Relaxed structures: ZnCd2O3

In ZnCd2O3, a fraction x of the Cd atoms was replaced by Hg. Every composition used one cell of 12 atoms with 4 of these sites, and the atoms and the lattice relaxed.

ZnCd2O3 (Cc), relaxed in PBEsol (our DFT code):
{"group": "Cc", "cell": {"a": 5.95, "b": 10.425, "c": 5.903, "beta": 108.45}, "sites": [["Cd", "4a", 0.0027, 0.4157, 0.001], ["Cd", "4a", 0.4984, 0.2571, 0.0015], ["O", "4a", 0.3493, 0.0854, 0.1114], ["O", "4a", 0.3828, 0.265, 0.6116], ["O", "4a", 0.3901, 0.4316, 0.1483], ["Zn", "4a", 0.0016, 0.0791, 0.0018]]}

ZnCd2O3 (Cc), relaxed in HSE06 (our DFT code):
{"group": "Cc", "cell": {"a": 5.986, "b": 10.453, "c": 5.946, "beta": 108.73}, "sites": [["Cd", "4a", 0.0019, 0.416, 0.0007], ["Cd", "4a", 0.4987, 0.257, 0.001], ["O", "4a", 0.3508, 0.0856, 0.1122], ["O", "4a", 0.3825, 0.2641, 0.6125], ["O", "4a", 0.3892, 0.4308, 0.147], ["Zn", "4a", 0.0016, 0.0795, 0.002]]}

Zn2Cd3HgO6 (P1), relaxed in r2SCAN (our DFT code):
12
Lattice="2.9913 -5.2669 -0.0006 2.9956 5.2693 0.0012 -1.9001 0.0002 5.6264" pbc="T T T"
O 0.023 0.658 1.958
O 3.18 -0.837 2.17
O 2.91 2.803 2.184
Hg 2.09 -2.716 2.776
Cd 2.037 0.906 2.825
Zn 2.04 4.439 2.815
O -0.973 -0.724 4.792
O 2.199 0.904 5.013
O 1.99 -2.797 5.055
Zn 1.077 -4.446 5.603
Cd 1.072 -0.885 5.606
Cd 1.109 2.711 5.619

Zn2Cd3HgO6 (P1), relaxed in HSE06 (our DFT code):
12
Lattice="3.0036 -5.2556 -0.0096 3.0056 5.2567 -0.0075 -1.9238 0.0007 5.6536" pbc="T T T"
O 0.014 0.681 1.979
O 3.174 -0.846 2.164
O 2.925 2.783 2.174
Hg 2.079 -2.707 2.792
Cd 2.04 0.897 2.828
Zn 2.038 4.424 2.819
O -0.985 -0.733 4.822
O 2.187 0.901 5.014
O 1.991 -2.778 5.052
Zn 1.067 -4.43 5.624
Cd 1.064 -0.878 5.63
Cd 1.094 2.699 5.639

ZnCdHgO3 (P1), relaxed in r2SCAN (our DFT code):
12
Lattice="2.9906 -5.3229 0.0265 3.0031 5.33 0.0305 -1.8493 -0.0001 5.6091" pbc="T T T"
Cd 2.988 -0.905 0.039
O -0.06 0.725 1.967
O 3.196 -0.968 2.234
O 3.004 2.885 2.257
Cd 2.082 -2.751 2.845
Hg 2.059 0.913 2.756
Zn 2.06 4.5 2.83
O -0.879 -0.661 4.776
O 2 -2.827 5.037
O 2.281 0.855 5.05
Zn 1.135 -4.48 5.63
Hg 1.195 2.753 5.566

ZnCdHgO3 (P1), relaxed in HSE06 (our DFT code):
12
Lattice="3.0156 -5.284 0.003 3.0219 5.2875 0.0029 -1.9111 -0.0011 5.6552" pbc="T T T"
Cd 3.016 -0.895 0.013
O -0.064 0.733 1.986
O 3.195 -0.953 2.204
O 3.007 2.837 2.229
Cd 2.068 -2.72 2.841
Hg 2.037 0.893 2.775
Zn 2.051 4.456 2.825
O -0.926 -0.681 4.82
O 1.991 -2.796 5.03
O 2.247 0.857 5.048
Hg 1.14 2.728 5.606
Zn 1.102 -4.446 5.65

ZnCdHgO3 (P1), relaxed in LDA (SIESTA):
12
Lattice="2.9216 -5.2869 0.0551 2.9455 5.3005 0.0668 -1.7484 0.0019 5.5114" pbc="T T T"
Cd 2.934 -0.885 0.074
O -0.042 0.711 1.929
O 3.141 -0.969 2.241
O 2.956 2.851 2.261
Cd 2.058 -2.747 2.828
Hg 2.023 0.892 2.753
Zn 2.048 4.466 2.815
O -0.792 -0.641 4.692
O 2.026 -2.792 4.993
O 2.287 0.873 4.996
Hg 1.252 2.768 5.518
Zn 1.172 -4.435 5.553

Zn2CdHg3O6 (P1), relaxed in r2SCAN (our DFT code):
12
Lattice="2.9675 -5.4275 0.0233 2.983 5.4368 0.041 -1.8288 0.0063 5.5966" pbc="T T T"
O -0.025 0.681 1.964
O 3.162 -0.927 2.22
O 2.941 2.975 2.26
Hg 2.152 0.979 2.728
Hg 2.158 -2.834 2.823
Zn 2.051 4.602 2.846
O -0.919 -0.674 4.777
O 1.948 -2.883 5.096
O 2.221 0.877 5.058
Hg 1.216 2.804 5.543
Zn 1.106 -4.57 5.616
Cd 1.123 -0.924 5.604

Zn2CdHg3O6 (P1), relaxed in HSE06 (our DFT code):
12
Lattice="3.0084 -5.3436 -0.0029 3.021 5.3508 0.0052 -1.912 0.0019 5.6662" pbc="T T T"
O -0.04 0.692 1.981
O 3.188 -0.915 2.188
O 2.964 2.889 2.229
Hg 2.124 -2.772 2.837
Hg 2.095 0.934 2.773
Zn 2.05 4.516 2.841
O -0.962 -0.689 4.83
O 1.957 -2.827 5.09
O 2.211 0.872 5.064
Hg 1.153 2.759 5.612
Zn 1.075 -4.5 5.654
Cd 1.084 -0.902 5.654
